Crystal record: BaPb3V4O12 (R-3)

The starting structure is that of SrFe4Cu3O12 (R-3), with Fe replaced by V, Cu replaced by Pb, and Sr replaced by Ba.

Method
VASP relaxed the atoms and the lattice in PBE+U, with PBE PAW potentials (O, V_pv, Ba_sv_GW, Pb_d), a 520 eV cutoff, Gaussian smearing of 0.05 eV, U = 3.25 eV on V d and 4×4×4 k-points along the computed cell's own vectors. r2SCAN was run once at that geometry, with no U, from the same starting spins. The spins are collinear and spin–orbit coupling is left out, so no moment has an orbital part. An atom's moment is the part within a sphere round it, so the atoms' moments needn't add up to the cell's. In a test, such moments on V to Ni lay typically 0.2 to 0.4 μB from measured ordered moments. In a test, a search of spin orders like the one below ended with antiparallel spins for three in four known antiferromagnets, and with parallel ones for seven in eight ferromagnets.

Computing times, on virtual CPUs of a shared Intel Xeon server
Method | k-points | Work | Runs | Total CPU time
PBE+U (VASP) | 4×4×4 | 1 cell of 20 atoms, relaxed | 8 | 8.5 h
r2SCAN (VASP) | 4×4×4 | 1 cell of 20 atoms, fixed geometry | 1 | 45 min
A total includes any relaxation, mostly from another method's geometry, and further runs for band edges, spin states, other properties or references, whose cells and meshes can differ.

A machine-learned potential finds that the relaxed structure, once disturbed, distorts and gains about 7 meV per atom or more. The PBE+U formation energy is against the pure elements, each relaxed by the same method but with no U on V. It includes the fitted corrections of Wang et al. (2021) that the Materials Project uses: −0.687 eV for each O and −1.700 eV for each V. In a test on known compounds, such values lay typically 0.05 eV per atom from measured enthalpies, and over 0.18 in one case of ten. It doesn't show whether the crystal is stable against other compounds.

Results
Net spin moment of the 20-atom cell: PBE+U gives 2.00 μB, r2SCAN gives 1.99 μB
Formation energy: PBE+U gives −2.268 eV/atom
Volume: PBE+U gives 12.42 Å³ per atom

In PBE+U the state given has antiparallel spins that don't cancel, and a gap at the computed k-points. Its spins started with sizes of 3 μB on V. The crystal was first relaxed from a start with parallel spins, and two other patterns of signs were then tried at that geometry. The lower lay 72 meV per atom of V below the first state, so it was relaxed in its turn and is the one given. The first had parallel spins, with a net moment of 4.00 μB for this cell. An order that wasn't tried may lie lower. The relaxation kept the symmetry of the atoms and their starting spins. Any distortions of under 0.02 Å were then averaged out.

Structure
The crystal is trigonal (R-3). Its 20-atom cell in POSCAR format:
BaPb3V4O12
1.0
5.6086 3.2381 2.2786
-5.6086 3.2381 2.2786
0 -6.4763 2.2786
O V Ba Pb
12 4 1 3
Direct
0.7566 0.257 0.9937
0.2434 0.743 0.0063
0.2575 0.2493 0.5048
0.7425 0.7507 0.4952
0.9937 0.7566 0.257
0.0063 0.2434 0.743
0.5048 0.2575 0.2493
0.4952 0.7425 0.7507
0.257 0.9937 0.7566
0.743 0.0063 0.2434
0.2493 0.5048 0.2575
0.7507 0.4952 0.7425
0 0.5 0
0.5 0 0
0 0 0.5
0.5 0.5 0.5
0 0 0
0.5 0.5 0
0 0.5 0.5
0.5 0 0.5

Spin moments in μB, in the same order of atoms:
PBE+U: −0.05 −0.05 0.01 0.01 −0.05 −0.05 0.01 0.01 −0.05 −0.05 0.01 0.01 1.01 1.01 1.01 −0.93 0.00 0.00 0.00 0.00
r2SCAN: −0.06 −0.06 0.01 0.01 −0.06 −0.06 0.01 0.01 −0.06 −0.06 0.01 0.01 0.96 0.96 0.96 −0.76 0.00 0.00 0.00 0.00